Relaxed structures: InGa2Sb3

Films of InGa2Sb3 with (100) faces were cut to different thicknesses. Each has the bulk's composition, and bare surfaces. Indices refer to the conventional cell of the ordered crystal (I-4m2). On the cubic axes of the simpler crystal in which Ga and In aren't told apart, (100) is of the type {110}. The in-plane lattice was held at the bulk's, and all atoms relaxed.

The (100) surface of InGa2Sb3 (I-4m2), 4.4 Å film, relaxed in LDA (VASP):
12
Lattice="18.5856 0 0 0 4.3801 0 0 0 15.1851" pbc="T T F"
Sb 10.775 0 5.874
Sb 4.26 0 6.367
Sb 16.764 0 6.385
In 9.585 2.19 7.045
Ga 15.693 2.19 7.374
Ga 3.326 2.19 7.498
Ga 12.619 0 7.687
Ga 6.4 0 7.811
In 0.292 0 8.14
Sb 7.472 2.19 8.8
Sb 13.553 2.19 8.818
Sb 1.482 2.19 9.311

The (100) surface of InGa2Sb3 (I-4m2), 6.6 Å film, relaxed in LDA (VASP):
18
Lattice="18.5856 0 0 0 4.3801 0 0 0 17.3702" pbc="T T F"
Sb 11.084 0 6.239
Sb 16.916 0 6.167
Sb 4.672 0 6.29
In 9.551 2.19 6.905
Ga 15.665 2.19 6.931
Ga 3.374 2.19 6.971
Ga 5.842 0 8.685
Ga 12.151 0 8.685
In 18.212 0 8.685
Sb 1.383 2.19 8.685
Sb 7.389 2.19 8.685
Sb 13.707 2.19 8.685
Ga 3.374 2.19 10.399
Ga 15.665 2.19 10.439
In 9.551 2.19 10.465
Sb 4.672 0 11.08
Sb 11.084 0 11.131
Sb 16.916 0 11.204

The (100) surface of InGa2Sb3 (I-4m2), 8.7 Å film, relaxed in LDA (VASP):
24
Lattice="18.5856 0 0 0 4.3801 0 0 0 19.5553" pbc="T T F"
Sb 4.602 0 6.209
Sb 11.176 0 6.234
Sb 16.869 0 6.16
Ga 3.398 2.19 7.038
In 9.702 2.19 7.024
Ga 15.715 2.19 7.065
Ga 5.967 0 8.476
Ga 12.313 0 8.619
In 18.334 0 8.563
Sb 7.46 2.19 8.641
Sb 1.46 2.19 8.775
Sb 13.81 2.19 8.853
Sb 4.517 0 10.703
Sb 10.753 0 10.78
Sb 16.753 0 10.914
Ga 3.02 2.19 10.936
In 9.041 2.19 10.992
Ga 15.26 2.19 11.08
In 0.409 0 12.531
Ga 6.422 0 12.49
Ga 12.691 0 12.517
Sb 1.883 2.19 13.322
Sb 13.895 2.19 13.347
Sb 7.576 2.19 13.396
